Relaxed structures: RuO4

In RuO4, every Ru atom was replaced by Fe or Os. Each began in the structure of RuO4, and the atoms and the lattice relaxed within its symmetry.

FeO4 (C2/c), relaxed in r2SCAN+D3(BJ) (VASP):
{"group": "C2/c", "cell": {"a": 8.762, "b": 4.121, "c": 7.861, "beta": 116.74}, "sites": [["Fe", "4e", 0, 0.2459, 0.75], ["O", "8f", 0.1173, 0.4678, 0.6912], ["O", "8f", 0.118, 0.0235, 0.9261]]}

FeO4 (C2/c), relaxed in rev-vdW-DF2 (VASP):
{"group": "C2/c", "cell": {"a": 8.868, "b": 4.188, "c": 7.953, "beta": 116.67}, "sites": [["Fe", "4e", 0, 0.2453, 0.75], ["O", "8f", 0.1163, 0.4655, 0.6906], ["O", "8f", 0.118, 0.0247, 0.9251]]}

FeO4 (C2/c), relaxed in r2SCAN+rVV10 (VASP):
{"group": "C2/c", "cell": {"a": 8.685, "b": 4.077, "c": 7.793, "beta": 116.73}, "sites": [["Fe", "4e", 0, 0.2453, 0.75], ["O", "8f", 0.1183, 0.4697, 0.6905], ["O", "8f", 0.1192, 0.0206, 0.9277]]}

OsO4 (C2/c), relaxed in r2SCAN+D3(BJ) (VASP) (doubtful):
{"group": "C2/c", "cell": {"a": 9.237, "b": 4.365, "c": 8.387, "beta": 116.61}, "sites": [["O", "8f", 0.1186, 0.0185, 0.4268], ["O", "8f", 0.12, 0.4723, 0.1922], ["Os", "4e", 0, 0.2455, 0.25]]}

OsO4 (C2/c), relaxed in rev-vdW-DF2 (VASP):
{"group": "C2/c", "cell": {"a": 9.346, "b": 4.44, "c": 8.509, "beta": 116.56}, "sites": [["O", "8f", 0.1182, 0.0194, 0.4257], ["O", "8f", 0.1196, 0.4693, 0.1925], ["Os", "4e", 0, 0.2444, 0.25]]}

OsO4 (C2/c), relaxed in r2SCAN+rVV10 (VASP):
{"group": "C2/c", "cell": {"a": 9.145, "b": 4.314, "c": 8.304, "beta": 116.57}, "sites": [["O", "8f", 0.1199, 0.0155, 0.4285], ["O", "8f", 0.1211, 0.4749, 0.1914], ["Os", "4e", 0, 0.2453, 0.25]]}

FeO4 (C2/c), held on the lattice of RuO4, relaxed in r2SCAN+D3(BJ) (VASP):
{"group": "C2/c", "cell": {"a": 9.144, "b": 4.307, "c": 8.271, "beta": 116.67}, "sites": [["Fe", "4e", 0, 0.2522, 0.25], ["O", "8f", 0.1118, 0.0392, 0.4176], ["O", "8f", 0.1133, 0.465, 0.1956]]}

FeO4 (C2/c), held on the lattice of RuO4, relaxed in rev-vdW-DF2 (VASP):
{"group": "C2/c", "cell": {"a": 9.267, "b": 4.393, "c": 8.408, "beta": 116.59}, "sites": [["Fe", "4e", 0, 0.2514, 0.25], ["O", "8f", 0.1115, 0.0408, 0.4158], ["O", "8f", 0.1122, 0.4618, 0.1953]]}

FeO4 (C2/c), held on the lattice of RuO4, relaxed in r2SCAN+rVV10 (VASP):
{"group": "C2/c", "cell": {"a": 9.056, "b": 4.26, "c": 8.193, "beta": 116.62}, "sites": [["Fe", "4e", 0, 0.2511, 0.25], ["O", "8f", 0.113, 0.0356, 0.4192], ["O", "8f", 0.1143, 0.4663, 0.1947]]}
